Relaxed structures: Be12Au

In Be12Au, one Au atom in 4 was replaced by Cu, Ag or Cd. All runs used one cell of 52 atoms, in which the atoms and the lattice relaxed.

Be12Au (I4/mmm), relaxed in r2SCAN+D3(BJ):
{"group": "I4/mmm", "cell": {"a": 7.255, "c": 4.227}, "sites": [["Au", "2a", 0, 0, 0], ["Be", "8f", 0.25, 0.25, 0.25], ["Be", "8i", 0, 0.3525, 0], ["Be", "8j", 0, 0.2329, 0.5]]}

Be12Au (I4/mmm), relaxed in HSE06:
{"group": "I4/mmm", "cell": {"a": 7.303, "c": 4.276}, "sites": [["Au", "2a", 0, 0, 0], ["Be", "8f", 0.25, 0.25, 0.25], ["Be", "8i", 0, 0.352, 0], ["Be", "8j", 0, 0.235, 0.5]]}

Cu substituting for Au in Be12Au (I4/mmm), 1 in 4, relaxed in r2SCAN:
{"group": "I4/mmm", "cell": {"a": 10.32, "c": 8.497}, "sites": [["Au", "2b", 0, 0, 0.5], ["Au", "4d", 0, 0.5, 0.25], ["Be", "8h", 0.172, 0.172, 0], ["Be", "8h", 0.1784, 0.1784, 0.5], ["Be", "16k", 0.1759, 0.3241, 0.25], ["Be", "16l", 0.1155, 0.3826, 0], ["Be", "16m", 0.115, 0.115, 0.2496], ["Be", "16n", 0, 0.2461, 0.1241], ["Be", "16n", 0, 0.251, 0.375], ["Cu", "2a", 0, 0, 0]]}

Cu substituting for Au in Be12Au (I4/mmm), 1 in 4, relaxed in PBEsol:
{"group": "I4/mmm", "cell": {"a": 10.277, "c": 8.473}, "sites": [["Au", "2b", 0, 0, 0.5], ["Au", "4d", 0, 0.5, 0.25], ["Be", "8h", 0.1718, 0.1718, 0], ["Be", "8h", 0.1783, 0.1783, 0.5], ["Be", "16k", 0.1757, 0.3243, 0.25], ["Be", "16l", 0.1155, 0.3826, 0], ["Be", "16m", 0.1152, 0.1152, 0.2498], ["Be", "16n", 0, 0.2461, 0.1242], ["Be", "16n", 0, 0.251, 0.375], ["Cu", "2a", 0, 0, 0]]}

Cu substituting for Au in Be12Au (I4/mmm), 1 in 4, relaxed in r2SCAN+D3(BJ):
{"group": "I4/mmm", "cell": {"a": 10.23, "c": 8.415}, "sites": [["Au", "2b", 0, 0, 0.5], ["Au", "4d", 0, 0.5, 0.25], ["Be", "8h", 0.1721, 0.1721, 0], ["Be", "8h", 0.1787, 0.1787, 0.5], ["Be", "16k", 0.176, 0.324, 0.25], ["Be", "16l", 0.1152, 0.3829, 0], ["Be", "16m", 0.1147, 0.1147, 0.2496], ["Be", "16n", 0, 0.2461, 0.1241], ["Be", "16n", 0, 0.251, 0.375], ["Cu", "2a", 0, 0, 0]]}

Cu substituting for Au in Be12Au (I4/mmm), 1 in 4, relaxed in HSE06:
{"group": "I4/mmm", "cell": {"a": 10.308, "c": 8.513}, "sites": [["Au", "2b", 0, 0, 0.5], ["Au", "4d", 0, 0.5, 0.25], ["Be", "8h", 0.1716, 0.1716, 0], ["Be", "8h", 0.1786, 0.1786, 0.5], ["Be", "16k", 0.1757, 0.3243, 0.25], ["Be", "16l", 0.116, 0.3818, 0], ["Be", "16m", 0.1161, 0.1161, 0.2501], ["Be", "16n", 0, 0.2461, 0.1244], ["Be", "16n", 0, 0.2512, 0.3751], ["Cu", "2a", 0, 0, 0]]}

Ag substituting for Au in Be12Au (I4/mmm), 1 in 4, relaxed in r2SCAN:
{"group": "I4/mmm", "cell": {"a": 10.36, "c": 8.529}, "sites": [["Ag", "2a", 0, 0, 0], ["Au", "2b", 0, 0, 0.5], ["Au", "4d", 0, 0.5, 0.25], ["Be", "8h", 0.176, 0.176, 0], ["Be", "8h", 0.1766, 0.1766, 0.5], ["Be", "16k", 0.176, 0.324, 0.25], ["Be", "16l", 0.1164, 0.3834, 0], ["Be", "16m", 0.1168, 0.1168, 0.2502], ["Be", "16n", 0, 0.2491, 0.1249], ["Be", "16n", 0, 0.2504, 0.3752]]}

Ag substituting for Au in Be12Au (I4/mmm), 1 in 4, relaxed in PBEsol:
{"group": "I4/mmm", "cell": {"a": 10.314, "c": 8.504}, "sites": [["Ag", "2a", 0, 0, 0], ["Au", "2b", 0, 0, 0.5], ["Au", "4d", 0, 0.5, 0.25], ["Be", "8h", 0.1758, 0.1758, 0], ["Be", "8h", 0.1765, 0.1765, 0.5], ["Be", "16k", 0.1758, 0.3242, 0.25], ["Be", "16l", 0.1164, 0.3834, 0], ["Be", "16m", 0.1168, 0.1168, 0.2502], ["Be", "16n", 0, 0.2491, 0.1249], ["Be", "16n", 0, 0.2503, 0.3751]]}

Ag substituting for Au in Be12Au (I4/mmm), 1 in 4, relaxed in r2SCAN+D3(BJ):
{"group": "I4/mmm", "cell": {"a": 10.271, "c": 8.448}, "sites": [["Ag", "2a", 0, 0, 0], ["Au", "2b", 0, 0, 0.5], ["Au", "4d", 0, 0.5, 0.25], ["Be", "8h", 0.1761, 0.1761, 0], ["Be", "8h", 0.1769, 0.1769, 0.5], ["Be", "16k", 0.1762, 0.3238, 0.25], ["Be", "16l", 0.1161, 0.3837, 0], ["Be", "16m", 0.1165, 0.1165, 0.2502], ["Be", "16n", 0, 0.2491, 0.1249], ["Be", "16n", 0, 0.2504, 0.3752]]}

Ag substituting for Au in Be12Au (I4/mmm), 1 in 4, relaxed in HSE06:
{"group": "I4/mmm", "cell": {"a": 10.341, "c": 8.549}, "sites": [["Ag", "2a", 0, 0, 0], ["Au", "2b", 0, 0, 0.5], ["Au", "4d", 0, 0.5, 0.25], ["Be", "8h", 0.1759, 0.1759, 0], ["Be", "8h", 0.1767, 0.1767, 0.5], ["Be", "16k", 0.1759, 0.3241, 0.25], ["Be", "16l", 0.1171, 0.3826, 0], ["Be", "16m", 0.1177, 0.1177, 0.2502], ["Be", "16n", 0, 0.2492, 0.125], ["Be", "16n", 0, 0.2504, 0.3752]]}

Cd substituting for Au in Be12Au (I4/mmm), 1 in 4, relaxed in r2SCAN:
{"group": "I4/mmm", "cell": {"a": 10.4, "c": 8.543}, "sites": [["Au", "2b", 0, 0, 0.5], ["Au", "4d", 0, 0.5, 0.25], ["Be", "8h", 0.1768, 0.1768, 0], ["Be", "8h", 0.1775, 0.1775, 0.5], ["Be", "16k", 0.1758, 0.3242, 0.25], ["Be", "16l", 0.1162, 0.3833, 0], ["Be", "16m", 0.1182, 0.1182, 0.2517], ["Be", "16n", 0, 0.2486, 0.1257], ["Be", "16n", 0, 0.2508, 0.3755], ["Cd", "2a", 0, 0, 0]]}

Cd substituting for Au in Be12Au (I4/mmm), 1 in 4, relaxed in PBEsol:
{"group": "I4/mmm", "cell": {"a": 10.351, "c": 8.522}, "sites": [["Au", "2b", 0, 0, 0.5], ["Au", "4d", 0, 0.5, 0.25], ["Be", "8h", 0.1766, 0.1766, 0], ["Be", "8h", 0.1773, 0.1773, 0.5], ["Be", "16k", 0.1756, 0.3244, 0.25], ["Be", "16l", 0.1162, 0.3833, 0], ["Be", "16m", 0.1182, 0.1182, 0.2518], ["Be", "16n", 0, 0.2488, 0.1257], ["Be", "16n", 0, 0.2509, 0.3755], ["Cd", "2a", 0, 0, 0]]}

Cd substituting for Au in Be12Au (I4/mmm), 1 in 4, relaxed in r2SCAN+D3(BJ):
{"group": "I4/mmm", "cell": {"a": 10.312, "c": 8.46}, "sites": [["Au", "2b", 0, 0, 0.5], ["Au", "4d", 0, 0.5, 0.25], ["Be", "8h", 0.1768, 0.1768, 0], ["Be", "8h", 0.1778, 0.1778, 0.5], ["Be", "16k", 0.176, 0.324, 0.25], ["Be", "16l", 0.1159, 0.3836, 0], ["Be", "16m", 0.1178, 0.1178, 0.2519], ["Be", "16n", 0, 0.2485, 0.1256], ["Be", "16n", 0, 0.2509, 0.3755], ["Cd", "2a", 0, 0, 0]]}

Cd substituting for Au in Be12Au (I4/mmm), 1 in 4, relaxed in HSE06:
{"group": "I4/mmm", "cell": {"a": 10.383, "c": 8.558}, "sites": [["Au", "2b", 0, 0, 0.5], ["Au", "4d", 0, 0.5, 0.25], ["Be", "8h", 0.1766, 0.1766, 0], ["Be", "8h", 0.1781, 0.1781, 0.5], ["Be", "16k", 0.1757, 0.3243, 0.25], ["Be", "16l", 0.1168, 0.3824, 0], ["Be", "16m", 0.119, 0.119, 0.2519], ["Be", "16n", 0, 0.2485, 0.1258], ["Be", "16n", 0, 0.2509, 0.3756], ["Cd", "2a", 0, 0, 0]]}
